Relaxed structures: PtSi4P4

The amount of As in PtSi4P4 was varied, by putting it in place of one P atom (site 3 of 4) in cells of 36, 18 and 9 atoms. In each cell the atoms and the lattice relaxed.

PtSi4P4 (P1), relaxed in PBEsol (our DFT code):
9
Lattice="5.0818 0.0088 0.0072 2.4057 5.4219 0.0024 1.8751 -0.6849 5.7615" pbc="T T T"
Pt 0.015 0.013 0.005
P 4.528 2.273 0.573
Si 5.863 4.091 1.161
P 1.67 -0.005 1.734
Si 3.049 1.737 2.231
P 6.791 3.345 3.121
Si 5.764 -0.383 3.774
P 4.067 1.099 4.115
Si 5.268 2.849 4.788

PtSi4P4 (P1), relaxed in LDA (VASP):
9
Lattice="5.0652 0.0095 0.0095 2.3986 5.4054 0.0057 1.8715 -0.6801 5.7401" pbc="T T T"
Pt 0.018 0.013 0.003
P 4.515 2.267 0.575
Si 5.847 4.08 1.158
P 1.666 -0.003 1.727
Si 3.04 1.734 2.227
P 6.77 3.337 3.112
Si 5.744 -0.379 3.761
P 4.053 1.097 4.106
Si 5.254 2.841 4.773

PtSi4P4 (P1), relaxed in SOGGA11 (VASP):
9
Lattice="5.0851 0.0368 0.064 2.4371 5.4539 0.0493 1.9371 -0.6554 5.6554" pbc="T T T"
P 4.569 2.343 0.663
Si 5.963 4.162 1.138
P 1.721 0.033 1.695
Si 3.082 1.752 2.27
P 6.84 3.407 3.13
Si 5.765 -0.346 3.738
P 4.011 1.071 4.207
Si 5.302 2.85 4.746
Pt 2.046 -0.573 5.576

PtSi4P4 (P1), relaxed in r2SCANh (our DFT code):
9
Lattice="5.0946 -0.0035 -0.0066 2.3986 5.4179 -0.0012 1.8657 -0.6865 5.8022" pbc="T T T"
Pt 7.473 5.396 0.004
P 4.507 2.256 0.567
Si 5.834 4.064 1.195
P 1.669 -0.009 1.75
Si 3.041 1.74 2.241
P 6.798 3.333 3.136
Si 5.783 -0.397 3.786
P 4.131 1.121 4.072
Si 5.271 2.856 4.822

PtSi4P4 (P1), relaxed in HSE06 (our DFT code):
9
Lattice="5.0916 -0.004 -0.0079 2.3967 5.416 -0.0076 1.8632 -0.6927 5.7978" pbc="T T T"
Pt 7.475 5.401 -0.001
P 4.502 2.253 0.561
Si 5.829 4.058 1.188
P 1.664 -0.015 1.748
Si 3.038 1.733 2.233
P 6.795 3.328 3.129
Si 5.781 -0.398 3.783
P 4.121 1.114 4.071
Si 5.269 2.852 4.812

As substituting for P (site 3 of 4) in PtSi4P4 (P1), 6.25% As, relaxed in r2SCAN (our DFT code):
36
Lattice="4.2828 4.7722 5.8303 -5.9454 4.7713 5.8465 4.5726 -6.1404 5.8157" pbc="T T T"
Si -2.063 1.75 2.255
Si 0.684 -0.411 3.81
P -0.97 1.114 4.091
Si 2.884 -2.574 4.843
Si 0.177 2.849 4.843
Pt 1.865 -0.699 5.832
Pt -0.85 4.676 5.836
Pt 4.265 4.762 5.838
P 3.991 -3.862 6.395
P 1.292 1.588 6.397
Si 5.325 -2.043 7.019
Si 2.618 3.417 7.023
Si -2.503 3.411 7.052
P 3.559 -0.69 7.587
P -4.28 4.762 7.617
P 0.843 4.761 7.59
Si -0.19 1.076 8.084
Si 4.928 1.069 8.081
Si -2.932 6.515 8.157
P 1.178 -2.775 8.99
P 6.269 -2.767 8.985
P -1.533 2.679 8.998
P 3.58 2.678 8.969
Si 2.572 -1.091 9.638
Si -0.151 4.382 9.642
P 0.906 0.447 9.916
P 6.014 0.453 9.925
P -1.8 5.907 9.974
Si 2.012 2.232 10.622
Si -0.652 7.664 10.695
Pt 1.009 4.081 11.666
As 3.176 0.913 12.229
P 0.455 6.368 12.245
Si 4.526 2.8 12.893
P 2.708 4.103 13.426
Si 1.725 3.698 15.476

As substituting for P (site 3 of 4) in PtSi4P4 (P1), 6.25% As, relaxed in PBEsol (our DFT code):
36
Lattice="4.2884 4.7679 5.7721 -5.8886 4.7418 5.7613 4.5499 -6.1217 5.7681" pbc="T T T"
Si -2.045 1.732 2.218
Si 0.674 -0.413 3.772
P -1.015 1.078 4.095
Si 2.87 -2.58 4.791
Si 0.19 2.821 4.779
Pt 1.911 -0.663 5.763
Pt -0.78 4.688 5.762
P 4.001 -3.843 6.34
P 1.334 1.592 6.333
Si -2.437 3.407 6.93
Si 2.663 3.428 6.91
Si 0.286 -1.954 6.952
P 3.557 -0.688 7.505
P -4.23 4.728 7.51
P 0.868 4.738 7.497
Si -0.164 1.061 7.988
Si 4.931 1.064 8.002
Si -2.879 6.476 8.055
P 1.184 -2.774 8.888
P 6.251 -2.755 8.896
P -1.497 2.664 8.885
P 3.587 2.67 8.866
Si 2.57 -1.091 9.542
Si -0.129 4.367 9.536
P 0.867 0.409 9.86
P 5.952 0.433 9.89
P -1.817 5.849 9.917
Si 2.021 2.207 10.495
Si -0.614 7.62 10.556
Pt -1.317 -1.359 11.532
Pt 1.082 4.097 11.534
As 3.217 0.921 12.104
P 0.521 6.356 12.104
Si -0.55 2.725 12.682
P 2.737 4.087 13.274
Si 1.752 3.681 15.309

As substituting for P (site 3 of 4) in PtSi4P4 (P1), 6.25% As, relaxed in SOGGA11 (VASP):
36
Lattice="4.3768 4.8215 5.7243 -5.8207 4.7607 5.6018 4.6016 -6.088 5.6676" pbc="T T T"
Si -2.025 1.723 2.202
Si 0.669 -0.393 3.682
P -1.077 1.032 4.134
Si 2.891 -2.602 4.707
Si 0.21 2.8 4.696
Pt 2.068 -0.559 5.573
P 4.085 -3.776 6.278
P 1.422 1.658 6.271
Si 0.413 -1.9 6.717
Si -2.309 3.465 6.715
Si 2.813 3.501 6.732
P -4.117 4.787 7.312
P 3.676 -0.617 7.364
P 0.997 4.807 7.352
Si -0.082 1.087 7.878
Si 5.034 1.113 7.94
Si -2.782 6.504 7.941
P 1.273 -2.722 8.686
P -1.4 2.71 8.693
P 3.696 2.733 8.721
P 6.344 -2.692 8.767
Si -0.05 4.426 9.341
Si 2.639 -1.035 9.351
P 0.868 0.392 9.8
P 5.983 0.442 9.871
P -1.803 5.834 9.856
Si 2.115 2.216 10.305
Si -0.507 7.638 10.352
Pt -1.102 -1.237 11.184
Pt 1.318 4.236 11.242
Pt 3.971 -1.304 11.26
As 3.389 1.014 11.936
P 0.695 6.465 11.922
Si -0.34 2.814 12.359
P 2.934 4.191 13.022
Si 1.904 3.771 15.008

As substituting for P (site 3 of 4) in PtSi4P4 (P1), 12.5% As, relaxed in r2SCAN (our DFT code):
18
Lattice="-2.702 5.475 0.0133 3.25 0.6884 -5.8535 -4.2817 -4.7903 -5.8429" pbc="T T T"
P -1.613 -1.806 -11.118
P -2.06 1.363 -9.905
Si -3.104 -2.344 -9.447
P -4.431 -0.733 -8.521
P 0.671 -0.708 -8.531
Si -3.048 0.951 -7.866
P -2.005 -2.979 -7.616
P 0.406 2.519 -7.537
Si -0.884 -1.215 -6.895
Pt -1.892 0.594 -5.851
Pt 3.247 0.688 -5.849
As -2.429 2.968 -5.258
Si -3.538 -0.673 -4.634
Si -1.077 4.868 -4.608
P -0.199 0.684 -4.084
Si -3.966 2.435 -3.51
Si -1.184 0.304 -2.02
Si -1.686 3.59 -0.975

As substituting for P (site 3 of 4) in PtSi4P4 (P1), 12.5% As, relaxed in PBEsol (our DFT code):
18
Lattice="-2.6835 5.4535 0.0075 3.2251 0.6904 -5.8099 -4.2676 -4.7729 -5.8061" pbc="T T T"
P -1.595 -1.79 -11.054
P -2.065 1.358 -9.844
Si -3.093 -2.339 -9.399
P -4.419 -0.735 -8.474
P 0.653 -0.701 -8.472
Si -3.046 0.95 -7.81
P -2.06 -2.995 -7.527
P 0.344 2.492 -7.43
Si -0.901 -1.222 -6.859
Pt -4.239 -4.744 -5.801
Pt -1.863 0.61 -5.81
As -2.4 2.961 -5.229
Si -3.505 -0.659 -4.626
Si -1.048 4.868 -4.605
P -0.21 0.678 -4.066
Si -3.942 2.419 -3.488
Si -1.186 0.314 -2.002
Si -1.68 3.574 -0.981

As substituting for P (site 3 of 4) in PtSi4P4 (P1), 12.5% As, relaxed in SOGGA11 (VASP):
18
Lattice="-2.6571 5.4578 -0.0044 3.1712 0.6923 -5.6296 -4.3669 -4.8338 -5.7262" pbc="T T T"
P -1.679 -1.773 -10.766
P -2.153 1.359 -9.592
Si -3.23 -2.423 -9.214
P -4.541 -0.774 -8.436
P 0.541 -0.729 -8.161
Si -3.209 0.877 -7.654
P -2.318 -3.149 -7.275
P 0.227 2.434 -7.072
Si -1.088 -1.355 -6.656
Pt -4.139 -4.665 -5.857
Pt -1.926 0.604 -5.722
As -2.458 2.93 -5.039
Si -0.989 4.886 -4.712
Si -3.526 -0.673 -4.513
P -0.206 0.669 -4.051
Si -3.995 2.384 -3.329
Si -1.206 0.317 -2.011
Si -1.645 3.554 -1.016

As substituting for P (site 3 of 4) in PtSi4P4 (P1), 12.5% As, relaxed in r2SCANh (our DFT code):
18
Lattice="-2.6958 5.4633 0.0103 3.2434 0.6905 -5.8428 -4.2713 -4.7766 -5.8279" pbc="T T T"
P -1.611 -1.797 -11.097
P -2.057 1.365 -9.888
Si -3.097 -2.336 -9.427
P -4.419 -0.726 -8.5
P 0.672 -0.7 -8.514
Si -3.036 0.954 -7.849
P -1.991 -2.964 -7.605
Si -0.877 -1.204 -6.879
Pt -1.888 0.597 -5.837
Pt 3.236 0.689 -5.835
As -2.426 2.963 -5.25
Si -3.533 -0.671 -4.621
Si -1.078 4.855 -4.597
P -0.2 0.683 -4.076
Si -3.959 2.43 -3.507
Si -1.178 0.305 -2.013
P -2.832 1.832 -1.689
Si -1.681 3.587 -0.974

As substituting for P (site 3 of 4) in PtSi4P4 (P1), 12.5% As, relaxed in HSE06 (our DFT code):
18
Lattice="-2.6942 5.4621 0.0052 3.2432 0.6966 -5.8398 -4.2666 -4.769 -5.8166" pbc="T T T"
Pt -1.023 -4.066 -11.646
P -1.609 -1.785 -11.088
P -2.056 1.371 -9.88
Si -3.092 -2.328 -9.421
P -4.411 -0.717 -8.49
P 0.676 -0.69 -8.507
Si -3.029 0.965 -7.841
P -1.995 -2.959 -7.592
P 0.407 2.527 -7.521
Si -0.873 -1.195 -6.876
Pt -1.877 0.61 -5.829
As -2.424 2.966 -5.251
Si -3.531 -0.668 -4.617
Si -1.075 4.858 -4.598
P -0.203 0.683 -4.073
Si -3.956 2.43 -3.507
Si -1.175 0.312 -2.01
Si -1.677 3.59 -0.978

As substituting for P (site 3 of 4) in PtSi4P4 (P1), 25% As, relaxed in r2SCAN (our DFT code):
9
Lattice="5.1272 0.0077 -0.0119 2.4263 5.5307 0.0014 1.87 -0.6906 5.8659" pbc="T T T"
As 4.572 2.32 0.571
Si 5.918 4.231 1.225
P 1.668 -0.01 1.781
Si 3.014 1.763 2.311
P 6.845 3.431 3.166
Si 5.811 -0.406 3.827
P 4.155 1.153 4.128
Si 5.288 2.936 4.812
Pt 4.288 4.766 5.85

As substituting for P (site 3 of 4) in PtSi4P4 (P1), 25% As, relaxed in PBEsol (our DFT code):
9
Lattice="5.103 0.0173 -0.0028 2.4252 5.5227 0.0021 1.8701 -0.6893 5.8133" pbc="T T T"
As 4.579 2.33 0.572
Si 5.926 4.252 1.191
P 1.655 -0.012 1.759
Si 3.007 1.752 2.291
P 6.822 3.434 3.14
Si 5.781 -0.394 3.806
P 4.088 1.126 4.149
Si 5.266 2.923 4.759
Pt 4.326 4.788 5.797

As substituting for P (site 3 of 4) in PtSi4P4 (P1), 25% As, relaxed in LDA (VASP):
9
Lattice="5.0873 0.0191 0.001 2.4197 5.5067 0.0057 1.8684 -0.6846 5.7877" pbc="T T T"
As 4.569 2.324 0.576
Si 5.913 4.241 1.185
P 1.653 -0.01 1.751
Si 2.998 1.747 2.287
P 6.803 3.428 3.13
Si 5.762 -0.389 3.792
P 4.073 1.124 4.141
Si 5.255 2.914 4.742
Pt 4.324 4.781 5.771

As substituting for P (site 3 of 4) in PtSi4P4 (P1), 25% As, relaxed in SOGGA11 (VASP):
9
Lattice="5.1099 0.0393 0.0494 2.4523 5.5448 0.0542 1.9291 -0.6534 5.6962" pbc="T T T"
As 4.631 2.385 0.663
Si 6.025 4.321 1.164
P 1.705 0.023 1.716
Si 3.031 1.763 2.325
P 6.872 3.49 3.144
Si 5.78 -0.352 3.759
P 4.023 1.088 4.236
Si 5.296 2.919 4.706
Pt 2.055 -0.622 5.595

As substituting for P (site 3 of 4) in PtSi4P4 (P1), 25% As, relaxed in r2SCANh (our DFT code):
9
Lattice="5.1165 0.0061 -0.0145 2.4194 5.5145 -0.002 1.8634 -0.6916 5.855" pbc="T T T"
As 4.555 2.31 0.566
Si 5.898 4.212 1.223
P 1.662 -0.014 1.776
Si 3.005 1.757 2.301
P 6.829 3.419 3.158
Si 5.803 -0.407 3.82
P 4.154 1.149 4.107
Si 5.274 2.928 4.802
Pt 4.271 4.749 5.841

As substituting for P (site 3 of 4) in PtSi4P4 (P1), 25% As, relaxed in HSE06 (our DFT code):
9
Lattice="5.1137 0.005 -0.0175 2.4169 5.5125 -0.0085 1.859 -0.6971 5.8512" pbc="T T T"
As 4.55 2.306 0.559
Si 5.892 4.209 1.216
P 1.655 -0.021 1.775
Si 3 1.751 2.292
P 6.825 3.415 3.15
Si 5.799 -0.408 3.816
P 4.144 1.141 4.104
Si 5.27 2.924 4.789
Pt 4.273 4.749 5.835
